Crystal record: PdNiSn (P4/nmm)

This crystal was derived from PdNiGe (P4/nmm) by replacing Ge by Sn.

Method
We optimised the atoms and lattice with plane-wave r2SCAN in our DFT code, keeping the symmetry. For comparison we relaxed it with the hybrid HSE06 (our DFT code), PBEsol (our DFT code) and the machine-learned potential SevenNet-l3i5.

Computing times, on virtual CPUs of a shared AMD EPYC server
Method | k-points | One run
r2SCAN (our DFT code) | 11×11×6 | 48 s on 1 CPU
r2SCAN (VASP) | 11×11×6 | not given
PBEsol (our DFT code) | 11×11×6 | 36 s on 1 CPU
r2SCAN+rVV10 (our DFT code) | 11×11×6 | 32 s on 1 CPU
HSE06 (our DFT code) | 9×9×5 | 34 s on 6 CPUs
SevenNet-l3i5 | n/a | under 1 s on 1 CPU
One run is the wall time to compute the 6-atom cell from scratch, at fixed geometry with those k-points, plus any analysis of its bands, orbitals and charges, which differs between methods.

A machine-learned potential finds that this structure, once disturbed, distorts and gains at least 21 meV per atom. The properties listed below are for a state with no moment on Ni. HSE06 tends to make a metal's bands too wide and its moments too large, so a GGA is often nearer to measurement. The density of states is a broadened average over interpolated bands, and can be 20% or more from the value at the Fermi level itself.

Structure
The crystal is tetragonal (P4/nmm). Its primitive cell in POSCAR format:
PdNiSn
1.0
3.8181 0 0
0 3.8181 0
0 0 6.5408
Ni Sn Pd
2 2 2
Direct
0 0 0
0.5 0.5 0
0.5 0 0.7437
0 0.5 0.2563
0.5 0 0.3376
0 0.5 0.6624

Properties
Property | r2SCAN | HSE06 | PBEsol | SevenNet-l3i5
Formation energy (eV/atom) | −0.292 | −0.446 | −0.348 | −0.386
Volume per atom (Å³) | 15.89 | 15.78 | 15.61 | 16.32
Density of states at E_F (states/eV per atom) | 0.25 | 0.16 | 0.26 | n/a
Highest phonon at Γ (cm⁻¹) | n/a | 242 | 242 | 235

It has no band gap in r2SCAN. It has none in HSE06 either. VdW-DF2 in the program VASP disagrees on the volume per atom, giving 18.13 Å³.

Stability
At 0 K, PBEsol finds it unstable against strain, though HSE06 finds no imaginary vibration at the zone centre.